Crystal record: Mg4Co2Zn3Cd3 (R-3m)

Mg4Co2Zn3Cd3 was derived from Mg2CoZn3 (R-3m) by making a 1 + 1 superlattice of Zn and Cd (0001) planes ({111} on the underlying cubic axes).

How was it computed?
The DFT code relaxed the cell in PBEsol, with the DFT code's soft PAW datasets, plane waves to 420 eV, Gaussian smearing of 0.1 eV. That geometry also served for the hybrid HSE06. A copy was also relaxed with the machine-learned potential MACE-MPA-0.

Computing times, on virtual CPUs of a shared AMD EPYC server
Method | k-points | One run
PBEsol | 7×7×7 | 2 min on 2 CPUs
r2SCAN | 7×7×7 | 2 min on 2 CPUs
HSE06 | 7×7×7 | 2.5 min on 16 CPUs
HSE03 | 7×7×7 | 2.4 min on 16 CPUs
MACE-MPA-0 | n/a | under 1 s on 1 CPU
PBEsol+DMFT (w2dynamics) | 8×8×8 | not given
One run is the wall time to compute the 12-atom cell from scratch, at fixed geometry with those k-points, plus any analysis of its bands, orbitals and charges, which differs between methods. DMFT's k-points and times are for primitive cells, which can have fewer atoms, and one run covers its bands and all the iterations of its loop.

A machine-learned potential finds that this structure, once disturbed, distorts and gains at least 12 meV per atom. HSE06 tends to make a metal's bands too wide and its moments too large, so a GGA is often nearer to measurement. Bulk Mg4Co2Zn3Cd3 (1 + 1 superlattice) was computed with parallel spins. At its relaxed geometry under PBEsol, the lower of two antiparallel starts ends within 15 meV per magnetic atom, so the true order is left open.

Where are the atoms?
The crystal is trigonal (R-3m). Its primitive cell in POSCAR format:
Mg4Co2Zn3Cd3
1.0
2.6497 -4.5894 0
-5.2993 0 0
2.6497 1.5298 -8.3401
Mg Co Cd Zn
4 2 3 3
Direct
0.1804 0.3608 0.5412
0.6881 0.3762 0.0643
0.3196 0.6392 0.9588
0.8119 0.6238 0.4357
0.0066 0.0131 0.0197
0.4934 0.9869 0.4803
0.25 0 0.75
0.75 0 0.75
0.75 0.5 0.75
0.75 0 0.25
0.25 0 0.25
0.25 0.5 0.25

What is known of its stability?
At 0 K, PBEsol finds it unstable, with imaginary vibration at the zone centre (down to 30i cm⁻¹).

What does the calculation predict?
Method | Formation energy (eV/atom) | Spin moment per atom (μB) | Volume per atom (Å³) | Bulk modulus (GPa)
PBEsol | −0.013 | 0.09 | 16.90 | n/a
HSE06 | n/a | 0.29 | n/a | n/a
MACE-MPA-0 | 0.000 | n/a | 18.01 | 71

It has no band gap in PBEsol. It has none in HSE06 or HSE03 either. Dynamical mean-field theory (PBEsol+DMFT in w2dynamics; U = 7.3 eV and J = 0.88 eV on Co d) describes the paramagnet at 600 K. Such results depend on U and J. The paramagnet is a Fermi liquid. It has a mass enhancement of 1.5 and no large unscreened d moment.